Crystal record: ErCoGa (Pnma)

The starting structure is Materials Project mp-11433.

Method
VASP relaxed the atoms and the lattice in PBE, with PBE PAW potentials (Co, Ga_d, Er_3), a 520 eV cutoff, Gaussian smearing of 0.1 eV and 4×7×4 k-points along the computed cell's own vectors. The spins are collinear and spin–orbit coupling is left out, so no moment has an orbital part. An atom's moment is the part within a sphere round it, so the atoms' moments needn't add up to the cell's.

Computing times, on virtual CPUs of a shared server
Method | k-points | Work | Runs | Total CPU time
PBE (VASP) | 4×7×4 | 1 cell of 12 atoms, relaxed | 8 | 20 h
A total includes any relaxation, mostly from another method's geometry, and further runs for band edges, spin states, other properties or references, whose cells and meshes can differ.

The 4f electrons of Er are frozen in the core, as in Er³⁺, so no computed moment includes theirs. By Hund's rules the free ion has 9 μB, from spin and orbit together, and a crystal's field can lower that. The PBE formation energy is against the pure elements, each relaxed by the same method, and has no fitted corrections. In a test on known compounds, such values lay typically 0.05 eV per atom from measured enthalpies, and over 0.18 in one case of ten. It doesn't show whether the crystal is stable against other compounds.

Structure
The crystal is orthorhombic, Pnma (No. 62), with a = 6.652 Å, b = 4.084 Å, c = 7.624 Å. These and the sites are of the conventional cell, and the computed one has 12 atoms.

Element | Site | Position | Spin moment in PBE, without the 4f electrons of Er (μB)
Co | 4c | 0.2712, 1/4, 0.1203 | 0.00
Ga | 4c | 0.1528, 1/4, 0.4367 | 0.00
Er | 4c | 0.0259, 1/4, 0.8160 | 0.00

Results
Property | Method and value
Net spin moment of the 12-atom cell, without the 4f electrons of Er | PBE gives 0.01 μB
Formation energy | PBE gives −0.493 eV/atom
Volume | PBE gives 17.26 Å³ per atom

In PBE the state given has no atom with a moment of 0.1 μB or more, and no gap or one of under 0.1 eV. Its spins started with sizes of 2.5 μB on Co. The crystal was first relaxed from a start with parallel spins, and two other patterns of signs were then tried at that geometry. Both ended with much the same moments as the first. An order that wasn't tried may lie lower. The relaxation kept the symmetry of the atoms and their starting spins. Any distortions of under 0.02 Å were then averaged out.

Experiment
The measured lattice constant a is 6.973 Å (Crystallography Open Database entry 1525271, 1982), while PBE gives 6.652 Å. The measured lattice constant b is 4.35 Å (Crystallography Open Database entry 1525271, 1982), while PBE gives 4.084 Å. The measured lattice constant c is 6.98 Å (Crystallography Open Database entry 1525271, 1982), while PBE gives 7.624 Å.